Relaxed structures: LaCo2Zn5

One point defect at a time was put into LaCo2Zn5: La vacancy; Zn interstitial. The perfect cell has 32 atoms. Its lattice was held, and the atoms relaxed.

LaCo2Zn5 (Immm), relaxed in PBEsol:
{"group": "Immm", "cell": {"a": 3.858, "b": 7.229, "c": 8.927}, "sites": [["Co", "4j", 0, 0.5, 0.2651], ["La", "2a", 0, 0, 0], ["Zn", "2d", 0, 0.5, 0], ["Zn", "8l", 0, 0.1799, 0.3392]]}

A neutral La vacancy in LaCo2Zn5 (Immm), 32-atom cell, relaxed in r2SCAN:
{"group": "Fmmm", "cell": {"a": 7.825, "b": 14.412, "c": 18.226}, "sites": [["Co", "16m", 0, 0.2481, 0.3702], ["Co", "16n", 0.2461, 0, 0.3787], ["La", "4b", 0, 0, 0.5], ["La", "8f", 0.25, 0.25, 0.25], ["Zn", "8d", 0.25, 0, 0.25], ["Zn", "8h", 0, 0.248, 0.5], ["Zn", "16m", 0, 0.0888, 0.1595], ["Zn", "16m", 0, 0.0892, 0.3325], ["Zn", "32p", 0.2456, 0.1593, 0.0799]]}

A neutral La vacancy in LaCo2Zn5 (Immm), 32-atom cell, relaxed in PBEsol:
{"group": "Fmmm", "cell": {"a": 7.716, "b": 14.458, "c": 17.854}, "sites": [["Co", "16m", 0, 0.2482, 0.3676], ["Co", "16n", 0.2474, 0, 0.3818], ["La", "4b", 0, 0, 0.5], ["La", "8f", 0.25, 0.25, 0.25], ["Zn", "8d", 0.25, 0, 0.25], ["Zn", "8h", 0, 0.2461, 0.5], ["Zn", "16m", 0, 0.0889, 0.1621], ["Zn", "16m", 0, 0.0889, 0.3313], ["Zn", "32p", 0.2449, 0.1593, 0.079]]}

A neutral Zn interstitial in LaCo2Zn5 (Immm), 32-atom cell, relaxed in r2SCAN:
33
Lattice="-7.8246 0 0 3.9123 7.2061 0 -3.9123 0 -9.113" pbc="T T T"
Zn -3.826 3.578 -9.095
Zn -7.763 3.76 -9.103
Zn -5.666 4.776 -7.701
Co -7.775 5.881 -7.722
Zn -5.829 2.243 -7.585
Zn -9.663 2.327 -7.621
Zn -2.052 4.839 -7.604
Zn -5.879 7.137 -6.882
Co -1.846 7.134 -6.901
Co -3.863 3.557 -6.72
Co -7.753 3.7 -6.702
Zn -7.733 1.34 -6.05
Zn -3.922 1.295 -5.973
Zn -3.794 5.894 -5.96
Zn -0.031 5.921 -5.428
Zn -5.917 0.115 -4.555
Zn -9.684 0.076 -4.471
La -5.815 3.612 -4.542
La -1.92 3.585 -4.521
Zn -7.772 1.395 -3.159
Zn -3.859 5.96 -3.157
Zn -3.863 1.36 -3.068
Zn 0.063 5.972 -2.962
Co -3.843 3.686 -2.382
Co 0.07 3.647 -2.321
Co -5.817 0.126 -2.215
Co -1.903 0.13 -2.154
Zn -1.887 5.009 -1.524
Zn 2.032 4.986 -1.545
Zn -5.748 2.407 -1.426
Zn -1.929 2.434 -1.437
La -7.761 0.154 -0.276
La -3.76 0.058 -0.019

A neutral Zn interstitial in LaCo2Zn5 (Immm), 32-atom cell, relaxed in PBEsol:
33
Lattice="-7.716 0 0 3.858 7.2289 0 -3.858 0 -8.9272" pbc="T T T"
Zn -7.655 3.433 -8.899
Zn -3.767 3.599 -8.863
Co -7.558 5.69 -7.983
Zn -1.981 4.848 -7.458
Zn -9.55 2.3 -7.428
Zn -5.747 2.268 -7.375
Zn -5.513 4.756 -7.443
Co -1.782 7.152 -6.864
Zn -5.849 7.123 -6.839
Co -3.746 3.576 -6.459
Co -7.661 3.689 -6.508
Zn -7.61 1.325 -5.887
Zn -3.863 1.326 -5.772
Zn -3.726 5.937 -5.834
Zn -0.026 5.934 -5.575
Zn -5.784 0.081 -4.478
Zn -9.557 0.081 -4.433
La -5.739 3.694 -4.385
La -1.866 3.67 -4.381
Zn -7.658 1.435 -3.105
Zn -3.816 1.404 -3.043
Zn -3.803 6.037 -3.044
Zn 0.039 6.007 -2.996
Co -3.809 3.728 -2.353
Co 0.039 3.739 -2.261
Co -5.708 0.116 -2.138
Co -1.917 0.123 -2.122
Zn -5.714 2.414 -1.425
Zn -1.903 2.456 -1.447
Zn 2.058 5.034 -1.353
Zn -1.995 5.072 -1.252
La -0.057 0.344 -0.209
La -3.733 0.04 -0.051
